Crystal record: Cu2Ta3 (P-3m1)

Cu2Ta3 was modelled from Cu2Al3 (P-3m1) by replacing Al by Ta.

The geometry is from r2SCAN (VASP, 500 eV cutoff) under symmetry constraints. Values from PBEsol (VASP), the machine-learned potential MACE-MPA-0 and LAK (VASP) follow a separate relaxation.

Computing times, on virtual CPUs of a shared Intel Xeon server
Method | k-points | One run
r2SCAN (VASP) | 10×10×7 | not given
r2SCAN (GPAW) | 10×10×7 | 2.2 min on 4 CPUs
PBEsol (VASP) | 10×10×7 | not given
LAK (VASP) | 10×10×7 | not given
MACE-MPA-0 | n/a | under 1 s on 1 CPU
One run is the wall time to compute the 5-atom cell from scratch, at fixed geometry with those k-points, plus any analysis of its bands, orbitals and charges, which differs between methods.

A machine-learned potential finds that this structure, once disturbed, distorts and gains at least 363 meV per atom. The density of states is a broadened average over interpolated bands, and can be 20% or more from the value at the Fermi level itself.

{"space_group": "P-3m1 (No. 164)", "abc_angstrom": [4.258, 4.258, 5.284], "angles": [90, 90, 120], "sites": [["Ta", "1a", 0, 0, 0], ["Ta", "2d", 0.3333, 0.6667, 0.3554], ["Cu", "2d", 0.6667, 0.3333, 0.147]]}

Formation energy (eV/atom): r2SCAN gives 0.471, PBEsol gives 0.471, MACE-MPA-0 gives 0.448, LAK gives 0.494
Volume per atom (Å³): r2SCAN gives 16.59, PBEsol gives 16.30, MACE-MPA-0 gives 16.54, LAK gives 17.31
Density of states at E_F (states/eV per atom): r2SCAN gives 0.64, PBEsol gives 0.68, LAK gives 0.67
Highest phonon at Γ (cm⁻¹): PBEsol gives 219, MACE-MPA-0 gives 190

It has no band gap in r2SCAN, and the states at the Fermi level are mainly Ta d.

At 0 K, PBEsol finds almost no stiffness against one strain. In r2SCAN it is unstable against its elements.